Relaxed structures: YScAlN3

One point defect at a time was put into YScAlN3: N vacancy (next to 3 Al, 2 Sc and 1 Y); Y vacancy (site 2 of 2); Sc-on-Y antisite (site 2 of 2). The perfect cell has 24 atoms. Its lattice was held, and the atoms relaxed.

YScAlN3 (P1), relaxed in r2SCAN (VASP):
24
Lattice="0 6.3693 0 1.8795 3.1846 -5.1994 -6.4461 -1.5923 -5.1528" pbc="T T T"
N -3.548 3.185 -8.955
N -3.548 6.369 -8.955
Al -2.668 4.776 -7.775
Al -2.668 7.961 -7.775
Sc -5.465 3.185 -7.735
Sc -5.465 6.369 -7.735
N -1.88 3.185 -6.658
N -1.88 6.369 -6.658
N -4.495 1.592 -6.463
N -4.495 4.777 -6.463
Y -6.434 1.592 -5.153
Y -0.978 1.592 -5.229
Y -6.434 4.777 -5.153
Y -0.978 4.777 -5.229
Sc -3.674 0 -5.115
Sc -3.674 3.185 -5.115
N -0.01 3.185 -3.793
N -0.01 6.369 -3.793
N -2.799 1.592 -3.739
N -2.799 4.777 -3.739
Al -1.845 0 -2.598
Al -1.845 3.185 -2.598
N -0.988 1.593 -1.454
N -0.988 4.777 -1.454

YScAlN3 (started in P1), relaxed in PBEsol (VASP) (doubtful: it relaxed to a cell whose proportions differ from the given one's by over 8%):
{"group": "Cm", "cell": {"a": 16.41, "b": 3.171, "c": 5.495, "beta": 108.62}, "sites": [["Al", "2a", 0.1671, 0, 0.8304], ["Al", "2a", 0.3306, 0.5, 0.1612], ["N", "2a", 0.0827, 0, 0.4336], ["N", "2a", 0.0906, 0.5, 0.9003], ["N", "2a", 0.2498, 0.5, 0.7745], ["N", "2a", 0.2582, 0, 0.2335], ["N", "2a", 0.4087, 0, 0.0875], ["N", "2a", 0.4113, 0.5, 0.5723], ["Sc", "2a", 0.3322, 0, 0.6758], ["Sc", "2a", 0.4969, 0, 0.4971], ["Y", "2a", 0.1726, 0.5, 0.3355], ["Y", "2a", 0.4993, 0.5, 0.9981]]}

A neutral N vacancy (next to 3 Al, 2 Sc and 1 Y) in YScAlN3 (P1), 24-atom cell, relaxed in r2SCAN (VASP):
23
Lattice="0 6.3693 0 1.8795 3.1846 -5.1994 -6.4461 -1.5923 -5.1528" pbc="T T T"
N -3.528 6.364 -8.951
N -3.529 3.192 -8.947
Al -2.663 7.961 -7.777
Sc -5.49 0.01 -7.744
Sc -5.462 3.174 -7.747
Al -2.806 4.778 -7.694
N -1.855 3.193 -6.703
N -1.857 6.361 -6.702
N -4.465 1.593 -6.461
N -4.465 4.777 -6.48
Y -0.966 1.59 -5.206
Y -0.97 4.778 -5.24
Sc -3.693 6.335 -5.156
Y -6.436 -1.588 -5.146
Y -6.411 1.59 -5.141
Sc -3.694 3.221 -5.15
N -0.026 3.184 -3.788
N -0.029 6.368 -3.788
N -2.801 4.776 -3.738
Al -1.808 3.277 -2.545
Al -1.806 6.275 -2.548
N -1.008 1.591 -1.488
N -1.007 4.777 -1.449

A neutral N vacancy (next to 3 Al, 2 Sc and 1 Y) in YScAlN3 (P1), 24-atom cell, relaxed in PBEsol (VASP) (doubtful: it relaxed to a cell whose proportions differ from the given one's by over 8%):
23
Lattice="0 6.3423 0 1.874 3.1712 -5.1654 -6.4157 -1.5856 -5.1149" pbc="T T T"
N -3.512 3.179 -8.887
N -3.511 6.337 -8.892
Sc -5.458 0.009 -7.69
Sc -5.435 3.162 -7.692
Al -2.664 7.927 -7.72
Al -2.786 4.757 -7.646
N -1.85 3.18 -6.644
N -1.852 6.333 -6.643
N -4.443 1.587 -6.413
N -4.453 4.757 -6.425
Y -0.954 1.583 -5.179
Y -0.961 4.758 -5.198
Y -6.408 -1.581 -5.109
Y -6.379 1.583 -5.105
Sc -3.676 3.214 -5.116
Sc -3.675 6.302 -5.122
N -0.017 3.169 -3.764
N -0.017 6.343 -3.766
N -2.79 4.756 -3.723
Al -1.795 3.251 -2.532
Al -1.796 6.261 -2.534
N -0.997 1.584 -1.475
N -0.996 4.757 -1.433

A neutral Y vacancy (site 2 of 2) in YScAlN3 (P1), 24-atom cell, spin-polarized, relaxed in r2SCAN (VASP):
23
Lattice="0 6.3693 0 1.8795 3.1846 -5.1994 -6.4461 -1.5923 -5.1528" pbc="T T T"
N -3.557 3.236 -8.978
N -3.575 6.37 -8.965
Al -2.804 4.876 -7.829
Sc -5.331 3.175 -7.721
Al -2.532 7.902 -7.738
N -1.822 3.117 -6.743
N -1.862 6.341 -6.721
N -4.443 4.778 -6.467
N -4.504 1.591 -6.411
Y 1.876 3.183 -5.192
Y -0.975 4.762 -5.188
Y 1.776 6.423 -5.215
Sc -3.599 0.049 -5.136
Sc -3.595 3.118 -5.118
N -2.815 4.738 -3.788
N 0.038 3.243 -3.716
N -0.025 6.299 -3.676
N -2.851 1.583 -3.64
Al -1.862 0.028 -2.599
Sc 0.876 1.612 -2.606
Al -1.904 3.157 -2.587
N -1.008 4.802 -1.581
N -1.001 1.605 -1.425

A neutral Y vacancy (site 2 of 2) in YScAlN3 (P1), 24-atom cell, spin-polarized, relaxed in PBEsol (VASP) (doubtful):
23
Lattice="0 6.3423 0 1.874 3.1712 -5.1654 -6.4157 -1.5856 -5.1149" pbc="T T T"
N -3.543 3.207 -8.928
N -3.555 6.329 -8.895
Sc -5.353 3.171 -7.664
Al -2.732 4.778 -7.746
Al -2.534 7.904 -7.644
N -1.895 3.183 -6.679
N -1.878 6.313 -6.662
N -4.476 1.584 -6.377
N -4.464 4.762 -6.406
Y -0.971 4.734 -5.194
Y 1.776 6.393 -5.185
Y 1.853 9.491 -5.157
Sc -3.573 0.055 -5.104
Sc -3.561 3.107 -5.08
N -2.814 1.587 -3.665
N 0.017 3.227 -3.677
N -2.786 4.75 -3.739
N -0.004 6.283 -3.675
Al -1.848 0.006 -2.594
Sc 0.898 1.591 -2.586
Al -1.853 3.156 -2.588
N -0.959 4.767 -1.546
N -0.987 1.585 -1.426

A neutral Sc-on-Y antisite (site 2 of 2) in YScAlN3 (P1), 24-atom cell, relaxed in r2SCAN (VASP):
24
Lattice="0 6.3693 0 1.8795 3.1846 -5.1994 -6.4461 -1.5923 -5.1528" pbc="T T T"
N -3.547 3.199 -8.942
N -3.536 6.355 -8.94
Al -2.735 4.778 -7.779
Sc -5.478 3.18 -7.74
Sc -5.495 6.372 -7.748
Al -2.629 7.961 -7.749
N -1.849 3.128 -6.616
N -1.847 6.425 -6.615
N -4.516 1.598 -6.466
N -4.48 4.771 -6.487
Sc -0.951 1.595 -5.219
Y -0.98 4.774 -5.239
Sc -3.646 0.023 -5.12
Sc -3.645 3.162 -5.12
Y -6.425 4.77 -5.145
N -2.745 1.593 -3.772
N -0.031 3.152 -3.832
N -0.048 6.403 -3.826
N -2.8 4.776 -3.739
Al -1.849 0 -2.6
Al -1.866 3.186 -2.601
N -0.987 1.588 -1.45
N -1.029 4.782 -1.428
Y -0.011 3.192 -0.008

A neutral Sc-on-Y antisite (site 2 of 2) in YScAlN3 (P1), 24-atom cell, relaxed in PBEsol (VASP) (doubtful: it relaxed to a cell whose proportions differ from the given one's by over 8%):
24
Lattice="0 6.3423 0 1.874 3.1712 -5.1654 -6.4157 -1.5856 -5.1149" pbc="T T T"
N -3.532 3.182 -8.883
N -3.521 6.331 -8.88
Sc -5.449 3.168 -7.686
Al -2.722 4.758 -7.718
Sc -5.464 6.344 -7.693
Al -2.636 7.926 -7.694
N -1.843 3.117 -6.56
N -1.843 6.396 -6.558
N -4.494 1.592 -6.421
N -4.465 4.751 -6.437
Sc -0.945 1.587 -5.186
Y -0.97 4.754 -5.205
Sc -3.627 0.021 -5.08
Sc -3.626 3.15 -5.081
Y -6.397 4.75 -5.109
N -2.728 1.586 -3.753
N -0.024 3.138 -3.809
N -0.037 6.376 -3.804
N -2.785 4.757 -3.722
Al -1.846 3.174 -2.587
Al -1.834 6.341 -2.586
N -0.975 1.582 -1.437
N -1.02 4.76 -1.416
Y -0.007 3.178 -0.008
